ScAuGa (Imm2)

ScAuGa was modelled from ScAgGa (P-6m2) by replacing Ag by Au, then relaxing it anew from a structure of space group Imm2.

How was it computed?
We optimised the atoms and lattice with plane-wave r2SCAN in VASP, keeping the symmetry. We then ran TM (VASP) on the result. For comparison we relaxed it with PBEsol (GPAW) and the machine-learned potential PET-OMAD-S.

Computing times, on virtual CPUs of a shared Intel Xeon server
Method | k-points | One run
r2SCAN (VASP) | 10×10×10 | not given
r2SCAN (GPAW) | 10×10×10 | 14 min on 8 CPUs
PBEsol (GPAW) | 10×10×10 | 6.1 min on 4 CPUs
TM (VASP) | 10×10×10 | not given
PET-OMAD-S | n/a | under 1 s on 1 CPU
One run is the wall time to compute the 6-atom cell from scratch, at fixed geometry with those k-points, plus any analysis of its bands, orbitals and charges, which differs between methods.

TM is Tao and Mo's meta-GGA, which comes from an expansion of the density matrix. The density of states is a broadened average over interpolated bands, and can be 20% or more from the value at the Fermi level itself.

Where are the atoms?
The crystal is orthorhombic (Imm2). Its primitive cell in extended XYZ format, in Å:
6
Lattice="-2.1957 3.2983 3.8011 2.1957 -3.2983 3.8011 2.1957 3.2983 -3.8011" pbc="T T T"
Sc 0 0 7.563
Sc 2.196 0 3.521
Ga 0 1.932 2.369
Ga 2.196 1.367 -1.432
Au 0 1.573 4.897
Au 2.196 1.725 1.096

What does the calculation predict?
Property | Method and value
Formation energy (eV/atom) | r2SCAN gives −0.819, PBEsol gives −0.791, PET-OMAD-S gives −0.789
Volume per atom (Å³) | r2SCAN gives 18.35, PBEsol gives 18.01, PET-OMAD-S gives 17.84
Bulk modulus (GPa) | PET-OMAD-S gives 106
Density of states at E_F (states/eV per atom) | r2SCAN gives 0.31, PBEsol gives 0.44, TM gives 0.41

It has no band gap in r2SCAN, and the states at the Fermi level are mainly Sc d.

What has been measured?
A sample of this composition has been made, with a cell that fits Pnma (Heletta et al., 2019).

What is known of its stability?
At 0 K, PET-OMAD-S finds no imaginary vibration in a supercell of 48 atoms.